Relaxed structures: Ta2C

In Ta2C, one Ta atom in 18 was replaced by V, Mo or W. All runs used one cell of 27 atoms, in which the atoms and the lattice relaxed.

Mo substituting for Ta in Ta2C (P-3m1), 1 in 18, relaxed in PBEsol (GPAW):
{"group": "R3m", "cell": {"a": 9.279, "c": 14.733}, "sites": [["C", "9b", 0.1103, 0.5551, 0.556], ["C", "9b", 0.1107, 0.5554, 0.2222], ["C", "9b", 0.111, 0.5555, 0.8889], ["Mo", "3a", 0, 0, 0.3025], ["Ta", "3a", 0, 0, 0.64], ["Ta", "3a", 0, 0, 0.9733], ["Ta", "9b", 0.2217, 0.1108, 0.1381], ["Ta", "9b", 0.2218, 0.1109, 0.4708], ["Ta", "9b", 0.2219, 0.1109, 0.8048], ["Ta", "18c", 0.0006, 0.3345, 0.9736]]}
